Relaxed structures: PdAl

In PdAl, one Al atom in 16 was replaced by Ga, Ge or Cd. All runs used one cell of 32 atoms, in which the atoms and the lattice relaxed.

PdAl (Pm-3m), relaxed in mBEEF (VASP):
{"group": "Pm-3m", "cell": {"a": 3.034}, "sites": [["Al", "1b", 0.5, 0.5, 0.5], ["Pd", "1a", 0, 0, 0]]}

Ga substituting for Al in PdAl (Pm-3m), 1 in 16, relaxed in r2SCAN (our DFT code):
{"group": "Fm-3m", "cell": {"a": 12.211}, "sites": [["Al", "4a", 0, 0, 0], ["Al", "8c", 0.25, 0.25, 0.25], ["Al", "24d", 0, 0.25, 0.25], ["Al", "24e", 0, 0, 0.2495], ["Ga", "4b", 0, 0, 0.5], ["Pd", "32f", 0.1249, 0.1249, 0.1249], ["Pd", "32f", 0.1256, 0.1256, 0.3744]]}

Ga substituting for Al in PdAl (Pm-3m), 1 in 16, relaxed in PBEsol (our DFT code):
{"group": "Fm-3m", "cell": {"a": 12.175}, "sites": [["Al", "4a", 0, 0, 0], ["Al", "8c", 0.25, 0.25, 0.25], ["Al", "24d", 0, 0.25, 0.25], ["Al", "24e", 0, 0, 0.2497], ["Ga", "4b", 0, 0, 0.5], ["Pd", "32f", 0.1248, 0.1248, 0.1248], ["Pd", "32f", 0.1256, 0.1256, 0.3744]]}

Ga substituting for Al in PdAl (Pm-3m), 1 in 16, relaxed in mBEEF (VASP):
{"group": "Fm-3m", "cell": {"a": 12.142}, "sites": [["Al", "4a", 0, 0, 0], ["Al", "8c", 0.25, 0.25, 0.25], ["Al", "24d", 0, 0.25, 0.25], ["Al", "24e", 0, 0, 0.2498], ["Ga", "4b", 0, 0, 0.5], ["Pd", "32f", 0.1248, 0.1248, 0.1248], ["Pd", "32f", 0.1257, 0.1257, 0.3743]]}

Ge substituting for Al in PdAl (Pm-3m), 1 in 16, relaxed in r2SCAN (our DFT code):
{"group": "Fm-3m", "cell": {"a": 12.221}, "sites": [["Al", "4a", 0, 0, 0], ["Al", "8c", 0.25, 0.25, 0.25], ["Al", "24d", 0, 0.25, 0.25], ["Al", "24e", 0, 0, 0.2481], ["Ge", "4b", 0, 0, 0.5], ["Pd", "32f", 0.1248, 0.1248, 0.1248], ["Pd", "32f", 0.1257, 0.1257, 0.3743]]}

Ge substituting for Al in PdAl (Pm-3m), 1 in 16, relaxed in PBEsol (our DFT code):
{"group": "Fm-3m", "cell": {"a": 12.185}, "sites": [["Al", "4a", 0, 0, 0], ["Al", "8c", 0.25, 0.25, 0.25], ["Al", "24d", 0, 0.25, 0.25], ["Al", "24e", 0, 0, 0.2484], ["Ge", "4b", 0, 0, 0.5], ["Pd", "32f", 0.1248, 0.1248, 0.1248], ["Pd", "32f", 0.1258, 0.1258, 0.3742]]}

Ge substituting for Al in PdAl (Pm-3m), 1 in 16, relaxed in mBEEF (VASP):
{"group": "Fm-3m", "cell": {"a": 12.145}, "sites": [["Al", "4a", 0, 0, 0], ["Al", "8c", 0.25, 0.25, 0.25], ["Al", "24d", 0, 0.25, 0.25], ["Al", "24e", 0, 0, 0.2483], ["Ge", "4b", 0, 0, 0.5], ["Pd", "32f", 0.1248, 0.1248, 0.1248], ["Pd", "32f", 0.1256, 0.1256, 0.3744]]}

Cd substituting for Al in PdAl (Pm-3m), 1 in 16, relaxed in r2SCAN (our DFT code):
{"group": "Fm-3m", "cell": {"a": 12.259}, "sites": [["Al", "4a", 0, 0, 0], ["Al", "8c", 0.25, 0.25, 0.25], ["Al", "24d", 0, 0.25, 0.25], ["Al", "24e", 0, 0, 0.2506], ["Cd", "4b", 0, 0, 0.5], ["Pd", "32f", 0.1238, 0.1238, 0.1238], ["Pd", "32f", 0.13, 0.13, 0.37]]}

Cd substituting for Al in PdAl (Pm-3m), 1 in 16, relaxed in PBEsol (our DFT code):
{"group": "Fm-3m", "cell": {"a": 12.22}, "sites": [["Al", "4a", 0, 0, 0], ["Al", "8c", 0.25, 0.25, 0.25], ["Al", "24d", 0, 0.25, 0.25], ["Al", "24e", 0, 0, 0.2514], ["Cd", "4b", 0, 0, 0.5], ["Pd", "32f", 0.1237, 0.1237, 0.1237], ["Pd", "32f", 0.13, 0.13, 0.37]]}

Cd substituting for Al in PdAl (Pm-3m), 1 in 16, relaxed in mBEEF (VASP):
{"group": "Fm-3m", "cell": {"a": 12.191}, "sites": [["Al", "4a", 0, 0, 0], ["Al", "8c", 0.25, 0.25, 0.25], ["Al", "24d", 0, 0.25, 0.25], ["Al", "24e", 0, 0, 0.2512], ["Cd", "4b", 0, 0, 0.5], ["Pd", "32f", 0.1236, 0.1236, 0.1236], ["Pd", "32f", 0.1305, 0.1305, 0.3695]]}
